Relaxed structures: SrCuCl4

In SrCuCl4, a fraction x of the Cu atoms was replaced by Pd. Every composition used one cell of 12 atoms with 2 of these sites, and the atoms and the lattice relaxed.

SrCuCl4 (I4/mcm), spin-polarized, not the ground state, relaxed in HSE06 (our DFT code):
{"group": "I4/mcm", "cell": {"a": 6.924, "c": 12.691}, "sites": [["Cl", "16l", 0.1677, 0.3323, 0.374], ["Cu", "4d", 0, 0.5, 0], ["Sr", "4a", 0, 0, 0.25]]}

SrCuCl4 (I4/mcm), spin-polarized, not the ground state, relaxed in TM (VASP):
{"group": "I4/mcm", "cell": {"a": 6.834, "c": 12.558}, "sites": [["Cl", "16l", 0.1697, 0.3303, 0.3738], ["Cu", "4d", 0, 0.5, 0], ["Sr", "4a", 0, 0, 0.25]]}

SrCuCl4 (I4/mcm), spin-polarized, not the ground state, relaxed in HSEsol (our DFT code):
{"group": "I4/mcm", "cell": {"a": 6.813, "c": 12.505}, "sites": [["Cl", "16l", 0.1685, 0.3315, 0.3739], ["Cu", "4d", 0, 0.5, 0], ["Sr", "4a", 0, 0, 0.25]]}

SrCuCl4 (I4/mcm), spin-polarized, not the ground state, relaxed in LDA (SIESTA) (doubtful):
{"group": "I4/mcm", "cell": {"a": 6.738, "c": 11.979}, "sites": [["Cl", "16l", 0.1709, 0.3291, 0.3704], ["Cu", "4d", 0, 0.5, 0], ["Sr", "4a", 0, 0, 0.25]]}

Sr2CuPdCl8 (Fmmm), spin-polarized, not the ground state, relaxed in PBEsol (our DFT code) (doubtful: two programs disagree under PBEsol):
{"group": "Fmmm", "cell": {"a": 9.622, "b": 9.816, "c": 12.383}, "sites": [["Cl", "16m", 0, 0.1659, 0.3725], ["Cl", "16n", 0.1718, 0, 0.1283], ["Cu", "4b", 0, 0, 0.5], ["Pd", "4a", 0, 0, 0], ["Sr", "8f", 0.25, 0.25, 0.25]]}

Sr2CuPdCl8 (Fmmm), spin-polarized, not the ground state, relaxed in r2SCAN (our DFT code) (doubtful: two programs disagree under PBEsol):
{"group": "Fmmm", "cell": {"a": 9.73, "b": 9.9, "c": 12.59}, "sites": [["Cl", "16m", 0, 0.1658, 0.3732], ["Cl", "16n", 0.1713, 0, 0.1279], ["Cu", "4b", 0, 0, 0.5], ["Pd", "4a", 0, 0, 0], ["Sr", "8f", 0.25, 0.25, 0.25]]}

Sr2CuPdCl8 (Fmmm), spin-polarized, not the ground state, relaxed in TM (VASP):
{"group": "Fmmm", "cell": {"a": 9.656, "b": 9.824, "c": 12.506}, "sites": [["Cl", "16m", 0, 0.1672, 0.3728], ["Cl", "16n", 0.1726, 0, 0.1281], ["Cu", "4b", 0, 0, 0.5], ["Pd", "4a", 0, 0, 0], ["Sr", "8f", 0.25, 0.25, 0.25]]}

Sr2CuPdCl8 (Fmmm), spin-polarized, not the ground state, relaxed in HSEsol (our DFT code):
{"group": "Fmmm", "cell": {"a": 9.608, "b": 9.811, "c": 12.438}, "sites": [["Cl", "16m", 0, 0.1657, 0.3728], ["Cl", "16n", 0.1711, 0, 0.1279], ["Cu", "4b", 0, 0, 0.5], ["Pd", "4a", 0, 0, 0], ["Sr", "8f", 0.25, 0.25, 0.25]]}

Sr2CuPdCl8 (Fmmm), spin-polarized, not the ground state, relaxed in LDA (SIESTA) (doubtful):
{"group": "Fmmm", "cell": {"a": 9.489, "b": 9.658, "c": 12.031}, "sites": [["Cl", "16m", 0, 0.1678, 0.3694], ["Cl", "16n", 0.1753, 0, 0.1295], ["Cu", "4b", 0, 0, 0.5], ["Pd", "4a", 0, 0, 0], ["Sr", "8f", 0.25, 0.25, 0.25]]}

SrPdCl4 (I4/mcm), relaxed in PBEsol (our DFT code) (doubtful: two programs disagree under PBEsol):
{"group": "I4/mcm", "cell": {"a": 6.923, "c": 12.326}, "sites": [["Cl", "16l", 0.1688, 0.3312, 0.3706], ["Pd", "4d", 0, 0.5, 0], ["Sr", "4a", 0, 0, 0.25]]}

SrPdCl4 (I4/mcm), relaxed in r2SCAN (our DFT code) (doubtful: two programs disagree under PBEsol):
{"group": "I4/mcm", "cell": {"a": 6.987, "c": 12.552}, "sites": [["Cl", "16l", 0.1687, 0.3313, 0.3712], ["Pd", "4d", 0, 0.5, 0], ["Sr", "4a", 0, 0, 0.25]]}

SrPdCl4 (I4/mcm), relaxed in TM (VASP):
{"group": "I4/mcm", "cell": {"a": 6.938, "c": 12.463}, "sites": [["Cl", "16l", 0.1699, 0.3301, 0.3708], ["Pd", "4d", 0, 0.5, 0], ["Sr", "4a", 0, 0, 0.25]]}

SrPdCl4 (I4/mcm), relaxed in HSEsol (our DFT code):
{"group": "I4/mcm", "cell": {"a": 6.913, "c": 12.382}, "sites": [["Cl", "16l", 0.1681, 0.3319, 0.371], ["Pd", "4d", 0, 0.5, 0], ["Sr", "4a", 0, 0, 0.25]]}
